Relaxed structures: AuAg9In2

The amount of Pt in AuAg9In2 was varied, by putting it in place of one Ag atom (site 3 of 4) in cells of 24 and 12 atoms. In each cell the atoms and the lattice relaxed.

AuAg9In2 (P4/mmm), relaxed in PW91 (SIESTA):
{"group": "P4/mmm", "cell": {"a": 4.189, "c": 12.601}, "sites": [["Ag", "1c", 0.5, 0.5, 0], ["Ag", "2e", 0, 0.5, 0.5], ["Ag", "2h", 0.5, 0.5, 0.3325], ["Ag", "4i", 0, 0.5, 0.162], ["Au", "1a", 0, 0, 0], ["In", "2g", 0, 0, 0.3299]]}

Pt substituting for Ag (site 3 of 4) in AuAg9In2 (P4/mmm), 5.56% Pt, relaxed in PBEsol (VASP):
{"group": "Fmmm", "cell": {"a": 8.108, "b": 8.35, "c": 24.453}, "sites": [["Ag", "4a", 0, 0, 0], ["Ag", "8c", 0, 0.25, 0.25], ["Ag", "8e", 0.25, 0.25, 0], ["Ag", "8i", 0, 0, 0.1674], ["Ag", "8i", 0, 0, 0.3307], ["Ag", "16j", 0.25, 0.25, 0.1684], ["Ag", "16m", 0, 0.2455, 0.0837], ["Au", "8d", 0.25, 0, 0.25], ["In", "16n", 0.2412, 0, 0.4166], ["Pt", "4b", 0, 0, 0.5]]}

Pt substituting for Ag (site 3 of 4) in AuAg9In2 (P4/mmm), 5.56% Pt, relaxed in PW91 (SIESTA):
{"group": "Fmmm", "cell": {"a": 8.209, "b": 8.553, "c": 25.017}, "sites": [["Ag", "4a", 0, 0, 0], ["Ag", "8c", 0, 0.25, 0.25], ["Ag", "8e", 0.25, 0.25, 0], ["Ag", "8i", 0, 0, 0.1678], ["Ag", "8i", 0, 0, 0.3302], ["Ag", "16j", 0.25, 0.25, 0.1687], ["Ag", "16m", 0, 0.2441, 0.084], ["Au", "8d", 0.25, 0, 0.25], ["In", "16n", 0.2393, 0, 0.4169], ["Pt", "4b", 0, 0, 0.5]]}

Pt substituting for Ag (site 3 of 4) in AuAg9In2 (P4/mmm), 11.1% Pt, relaxed in PBEsol (VASP):
12
Lattice="4.1972 0 0 0 4.0197 0 0 0 12.176" pbc="T T T"
Au 0 0 0
Ag 2.099 2.01 0
Ag 2.099 0 2.006
Ag 0 2.01 2.008
In 0 0 4.098
Ag 2.099 2.01 4.066
Ag 2.099 0 6.088
Pt 0 2.01 6.088
In 0 0 8.078
Ag 2.099 2.01 8.11
Ag 2.099 0 10.17
Ag 0 2.01 10.168

Pt substituting for Ag (site 3 of 4) in AuAg9In2 (P4/mmm), 11.1% Pt, relaxed in PW91 (SIESTA):
12
Lattice="4.3275 0 0 0 4.1929 0 0 0 12.0093" pbc="T T T"
Au 0 0 0
Ag 2.164 2.096 0
Ag 2.164 0 1.979
Ag 0 2.096 1.979
Ag 2.164 2.096 4.009
In 0 0 4.059
Ag 2.164 0 6.005
Pt 0 2.096 6.005
In 0 0 7.95
Ag 2.164 2.096 8
Ag 2.164 0 10.03
Ag 0 2.096 10.03
